Relaxed structures: TiW4

Films of TiW4 with (110) faces were cut to different thicknesses. Each has the bulk's composition, and bare surfaces. Indices refer to the conventional cell of the ordered crystal (I4/m). On the cubic axes of the simpler crystal in which Ti and W aren't told apart, (110) is of the type {310}. The in-plane lattice was held at the bulk's, and all atoms relaxed.

TiW4 (I4/m), relaxed in r2SCAN+rVV10:
{"group": "I4/m", "cell": {"a": 7.066, "c": 3.147}, "sites": [["Ti", "2b", 0, 0, 0.5], ["W", "8h", 0.1029, 0.3029, 0]]}

The (110) surface of TiW4 (I4/m), 5.0 Å film, relaxed in r2SCAN:
5
Lattice="3.1553 0 0 -1.5776 5.0097 0 0 0 17.031" pbc="T T F"
W 0 3.85 6.675
W 1.578 2.065 7.496
Ti 0 0 8.515
W 0 2.945 9.535
W 1.578 1.16 10.356

The (110) surface of TiW4 (I4/m), 5.0 Å film, relaxed in PBEsol:
5
Lattice="3.1369 0 0 -1.5684 4.9816 0 0 0 17.031" pbc="T T F"
W 0 3.838 6.69
W 1.568 2.04 7.503
Ti 0 0 8.515
W 0 2.941 9.528
W 1.568 1.144 10.341

The (110) surface of TiW4 (I4/m), 5.0 Å film, relaxed in r2SCAN+rVV10:
5
Lattice="3.1472 0 0 -1.5736 4.9967 0 0 0 17.031" pbc="T T F"
W 0 3.842 6.676
W 1.574 2.053 7.497
Ti 0 0 8.515
W 0 2.943 9.534
W 1.574 1.155 10.355

The (110) surface of TiW4 (I4/m), 10.0 Å film, relaxed in r2SCAN:
10
Lattice="3.1553 0 0 -1.5776 5.0097 0 0 0 22.0125" pbc="T T F"
W 0 3.886 6.672
W 1.578 2.083 7.485
Ti 1.578 5.001 8.48
W 0 2.967 9.5
W 1.578 0.995 10.533
W 1.578 4.015 11.48
W 0 2.042 12.512
Ti 1.578 0.008 13.532
W 1.578 2.927 14.527
W 0 1.123 15.34

The (110) surface of TiW4 (I4/m), 10.0 Å film, relaxed in PBEsol:
10
Lattice="3.1369 0 0 -1.5684 4.9816 0 0 0 22.0125" pbc="T T F"
W 0 3.879 6.703
W 1.568 2.056 7.505
Ti 1.568 4.976 8.499
W 0 2.956 9.507
W 1.568 0.988 10.531
W 1.568 3.994 11.482
W 0 2.025 12.505
Ti 1.568 0.006 13.513
W 1.568 2.925 14.508
W 0 1.103 15.31

The (110) surface of TiW4 (I4/m), 10.0 Å film, relaxed in r2SCAN+rVV10:
10
Lattice="3.1472 0 0 -1.5736 4.9967 0 0 0 22.0125" pbc="T T F"
W 0 3.881 6.678
W 1.574 2.072 7.492
Ti 1.574 4.989 8.487
W 0 2.96 9.503
W 1.574 0.993 10.533
W 1.574 4.004 11.48
W 0 2.036 12.509
Ti 1.574 0.008 13.525
W 1.574 2.925 14.521
W 0 1.116 15.334

The (110) surface of TiW4 (I4/m), 14.9 Å film, relaxed in r2SCAN:
15
Lattice="3.1553 0 0 -1.5776 5.0097 0 0 0 26.994" pbc="T T F"
W 0 3.9 6.667
W 1.578 2.105 7.471
Ti 0 0.013 8.47
W 0 2.983 9.496
W 1.578 1.006 10.53
W 1.578 4.015 11.47
W 0 2.037 12.501
Ti 1.578 0 13.497
W 1.578 2.973 14.493
W 0 0.994 15.524
W 0 4.004 16.464
W 1.578 2.026 17.498
Ti 1.578 4.996 18.524
W 0 2.905 19.523
W 1.578 1.11 20.327

The (110) surface of TiW4 (I4/m), 14.9 Å film, relaxed in PBEsol:
15
Lattice="3.1369 0 0 -1.5684 4.9816 0 0 0 26.994" pbc="T T F"
W 0 3.894 6.71
W 1.568 2.08 7.503
Ti 0 0.017 8.502
W 0 2.973 9.515
W 1.568 0.999 10.542
W 1.568 3.993 11.489
W 0 2.018 12.506
Ti 1.568 0 13.497
W 1.568 2.963 14.488
W 0 0.989 15.505
W 0 3.982 16.452
W 1.568 2.009 17.479
Ti 1.568 4.965 18.492
W 0 2.902 19.491
W 1.568 1.088 20.284

The (110) surface of TiW4 (I4/m), 14.9 Å film, relaxed in r2SCAN+rVV10:
15
Lattice="3.1472 0 0 -1.5736 4.9967 0 0 0 26.994" pbc="T T F"
W 0 3.895 6.679
W 1.574 2.095 7.483
Ti 0 0.014 8.483
W 0 2.977 9.504
W 1.574 1.004 10.536
W 1.574 4.005 11.476
W 0 2.03 12.503
Ti 1.574 0 13.497
W 1.574 2.966 14.491
W 0 0.992 15.518
W 0 3.993 16.458
W 1.574 2.02 17.49
Ti 1.574 4.982 18.511
W 0 2.902 19.511
W 1.574 1.101 20.315

The (110) surface of TiW4 (I4/m), 19.9 Å film, relaxed in r2SCAN:
20
Lattice="3.1553 0 0 -1.5776 5.0097 0 0 0 31.9755" pbc="T T F"
W 0 3.902 6.65
W 1.578 2.106 7.454
Ti 0 0.017 8.456
W 0 2.987 9.479
W 1.578 1.012 10.514
W 1.578 4.023 11.458
W 0 2.046 12.485
Ti 1.578 0.011 13.483
W 1.578 2.983 14.486
W 0 1.004 15.518
W 0 4.006 16.457
W 1.578 2.027 17.49
Ti 1.578 4.999 18.493
W 0 2.963 19.491
W 1.578 0.987 20.518
W 1.578 3.997 21.462
W 0 2.022 22.497
Ti 0 4.993 23.52
W 1.578 2.904 24.521
W 0 1.108 25.325

The (110) surface of TiW4 (I4/m), 19.9 Å film, relaxed in PBEsol:
20
Lattice="3.1369 0 0 -1.5684 4.9816 0 0 0 31.9755" pbc="T T F"
W 0 3.887 6.711
W 1.568 2.073 7.503
Ti 0 0.013 8.502
W 0 2.97 9.514
W 1.568 0.999 10.541
W 1.568 3.996 11.493
W 0 2.023 12.505
Ti 1.568 0.008 13.497
W 1.568 2.972 14.494
W 0 0.997 15.513
W 0 3.985 16.462
W 1.568 2.01 17.482
Ti 1.568 4.974 18.479
W 0 2.958 19.47
W 1.568 0.986 20.483
W 1.568 3.983 21.435
W 0 2.012 22.462
Ti 0 4.969 23.473
W 1.568 2.909 24.472
W 0 1.094 25.265

The (110) surface of TiW4 (I4/m), 19.9 Å film, relaxed in r2SCAN+rVV10:
20
Lattice="3.1472 0 0 -1.5736 4.9967 0 0 0 31.9755" pbc="T T F"
W 0 3.893 6.669
W 1.574 2.091 7.473
Ti 0 0.014 8.475
W 0 2.978 9.493
W 1.574 1.007 10.526
W 1.574 4.011 11.47
W 0 2.038 12.494
Ti 1.574 0.01 13.489
W 1.574 2.976 14.489
W 0 1.001 15.518
W 0 3.996 16.458
W 1.574 2.021 17.486
Ti 1.574 4.987 18.487
W 0 2.959 19.482
W 1.574 0.986 20.505
W 1.574 3.99 21.45
W 0 2.019 22.482
Ti 0 4.983 23.501
W 1.574 2.905 24.503
W 0 1.104 25.307
